SrCa3Au4Sb4 (Fmm2)

This crystal was modelled from SrAuP (P-6m2) by replacing P by Sb, then replacing 75% of the Sr by Ca in an ordered pattern.

Method
The geometry is from r2SCAN (500 eV cutoff) under symmetry constraints. Values from the hybrid HSE06, PBEsol and the machine-learned potential PET-OMAD-S follow a separate relaxation.

Computing times, on virtual CPUs of a shared AMD EPYC server
Method | k-points | One run
r2SCAN | 5×5×5 | 2.4 min on 1 CPU
PBEsol | 5×5×5 | 1.8 min on 1 CPU
HSE06 | 5×5×5 | 94 s on 8 CPUs
PET-OMAD-S | n/a | under 1 s on 1 CPU
One run is the wall time to compute the 12-atom cell from scratch, at fixed geometry with those k-points, plus any analysis of its bands, orbitals and charges, which differs between methods.

HSE06 tends to make a metal's bands too wide and its moments too large, so a GGA is often nearer to measurement. The density of states is a broadened average over interpolated bands, and can be 20% or more from the value at the Fermi level itself.

Structure
{"space_group": "Fmm2 (No. 42)", "abc_angstrom": [8.755, 9.238, 15.969], "angles": [90, 90, 90], "sites": [["Sb", "8b", 0.25, 0.25, 0.0841], ["Sb", "8d", 0.2538, 0, 0.3328], ["Ca", "4a", 0, 0, 0.0006], ["Ca", "8c", 0, 0.2492, 0.2498], ["Sr", "4a", 0, 0, 0.5], ["Au", "8d", 0.2446, 0, 0.1669], ["Au", "8b", 0.25, 0.25, 0.4162]]}

Stability
At 0 K, r2SCAN finds it unstable, with imaginary vibration at the zone centre (down to 26i cm⁻¹).

Properties
Property | r2SCAN | HSE06 | PBEsol | PET-OMAD-S
Formation energy (eV/atom) | −0.888 | −0.850 | −0.781 | −0.787
Volume per atom (Å³) | 26.91 | 27.06 | 26.02 | 25.32
Bulk modulus (GPa) | n/a | n/a | n/a | 53
Density of states within 0.4 eV of E_F (states/eV per atom) | 0.25 | 0.20 | 0.32 | n/a

It has no band gap in r2SCAN. It has none in HSE06 either.